Crystal record: Rb2CaCdF6 (Fm-3m)

The starting structure is a calculated one from the Alexandria database (agm004484435).

Our DFT code relaxed the cell in r2SCAN, with our DFT code's soft PAW datasets, plane waves to 500 eV, Gaussian smearing of 0.02 eV. That geometry also served for the hybrid HSE06 (our DFT code). A copy was also relaxed with PBEsol (our DFT code) and the machine-learned potential SevenNet-l3i5+D3(BJ).

Computing times, on virtual CPUs of a shared Intel Xeon server
Method | k-points | One run
r2SCAN (our DFT code) | 6×6×6 | 46 s on 1 CPU
PBEsol (our DFT code) | 6×6×6 | 23 s on 1 CPU
r2SCAN+D3(BJ) (our DFT code) | 6×6×6 | 22 s on 1 CPU
PBEsol0 (VASP) | 3×3×3 | not given
HSE06 (our DFT code) | 3×3×3 | 45 s on 1 CPU
HSE06+BSE (VASP) | 4×4×4 | not given
SevenNet-l3i5+D3(BJ) | n/a | 1.1 s on 1 CPU
One run is the wall time to compute the 10-atom cell from scratch, at fixed geometry with those k-points, plus any analysis of its bands, orbitals and charges, which differs between methods. The time of a method with +BSE in its name includes its semilocal bands and screening, but not the run whose gap it borrows.

data_Rb2CaCdF6
_symmetry_space_group_name_H-M 'Fm-3m'
_symmetry_Int_Tables_number 225
_cell_length_a 8.863
_cell_length_b 8.863
_cell_length_c 8.863
_cell_angle_alpha 90
_cell_angle_beta 90
_cell_angle_gamma 90
loop_
_atom_site_label
_atom_site_fract_x
_atom_site_fract_y
_atom_site_fract_z
F1 0 0 0.2503
Ca1 0 0 0
Rb1 0.25 0.25 0.25
Cd1 0 0 0.5

Ca has 6 F at 2.22 Å; Cd has 6 F at 2.21 Å.

Property | r2SCAN | HSE06 | PBEsol | SevenNet-l3i5+D3(BJ)
Band gap (eV) | 5.87 | 7.18 | 4.99 | n/a
Formation energy (eV/atom) | −3.218 | n/a | −2.947 | −3.056
Volume per atom (Å³) | 17.41 | n/a | 17.30 | 17.94
Mean static permittivity | 12.2 | n/a | 17.4 | n/a
Bulk modulus (GPa) | n/a | n/a | 57 | 53
Harmonic-mean electron mass (m_e) | 0.541 | n/a | 0.528 | n/a
Long-wavelength refractive index | 1.47 | n/a | 1.52 | n/a
Shear modulus (GPa) | n/a | n/a | 25 | 26

In r2SCAN the gap is indirect; the valence edge is mainly F p. AK13 in the program VASP disagrees on the harmonic-mean electron mass, giving 1.034 m_e. Excitons were added by the Bethe-Salpeter equation (HSE06+BSE, in VASP), on PBEsol bands moved rigidly to the gap of HSE06. In tests, such excitons' binding energies lay up to 35% above those of published calculations. The ions are held still. In a polar crystal their screening weakens the real binding, at times severalfold if it is well under 1 eV. The equation's k-mesh and limited bands can put its refractive index 5% off, or 10% near the absorption edge. HSE06's gap is often 1 to 3 eV too narrow in a wide-gap crystal, and about 1 eV in a thin film, which puts the excitons too low by as much, and an index up to 15% too high. In HSE06+BSE, the lowest direct exciton's binding energy is 1.96 eV, the lowest bright exciton's energy is 6.38 eV and the mean refractive index at 589 nm is 1.55. The binding energy counts from the smallest direct gap, and that exciton is dark or weak.

At 0 K, r2SCAN finds it unstable, with imaginary vibration at the zone centre (down to 49i cm⁻¹).